Computed properties of SrCaZnP2 (Cmc21)

The starting structure is a calculated one from the Open Quantum Materials Database.

How was it computed?
The geometry is from HSE06 (VASP, 450 eV cutoff) under symmetry constraints. Values from r2SCAN (VASP) and the machine-learned potential MACE-MPA-0+D3(BJ) follow a separate relaxation.

Computing times, on virtual CPUs of a shared Intel Xeon server
Method | k-points | One run
HSE06 (VASP) | 3×2×3 | 3.5 min on 8 CPUs
r2SCAN (VASP) | 6×4×6 | 3.5 min on 4 CPUs
SCAN+rVV10 (VASP) | 6×4×6 | 7.1 min on 4 CPUs
HSE03 (VASP) | 3×2×3 | 3.9 min on 8 CPUs
MACE-MPA-0+D3(BJ) | n/a | under 1 s on 1 CPU
One run is the wall time to compute the 10-atom cell from scratch, at fixed geometry with those k-points, plus any analysis of its bands, orbitals and charges, which differs between methods. Semilocal runs correct the energies, forces and stresses of HSE06 (VASP) for a coarse k-mesh, and a single run's time leaves them out.

The formation energy's elemental references include orthorhombic P. The HSE06 k-mesh is coarse, which can put its gap about 0.1 eV off.

Where are the atoms?
The crystal is orthorhombic (Cmc21). Its primitive cell in POSCAR format:
SrCaZnP2
1.0
-4.1563 0 0
0 0 -6.9704
2.0782 -8.1031 0
P Ca Zn Sr
4 2 2 2
Direct
0.8366 0.9264 0.6732
0.1634 0.4264 0.3268
0.5582 0.9756 0.1164
0.4418 0.4756 0.8836
0.9716 0.1824 0.9433
0.0284 0.6824 0.0567
0.5923 0.3383 0.1846
0.4077 0.8383 0.8154
0.7972 0.4993 0.5944
0.2028 0.9993 0.4056

What does the calculation predict?
Property | HSE06 | r2SCAN | MACE-MPA-0+D3(BJ)
Band gap (eV) | 1.62 | 1.17 | n/a
Formation energy (eV/atom) | −1.081 | −1.159 | −1.025
Volume per atom (Å³) | 23.48 | 23.36 | 22.31
Bulk modulus (GPa) | n/a | n/a | 61
Harmonic-mean electron mass (m_e) | n/a | 0.338 | n/a
Harmonic-mean hole mass (m_e) | n/a | 0.38 | n/a

In HSE06 the gap is indirect; the valence edge is mainly P p. PBEsol in the program GPAW disagrees on the band gap, giving 0.74 eV.

What is known of its stability?
At 0 K, PBEsol in the program VASP finds no imaginary vibration at the zone centre.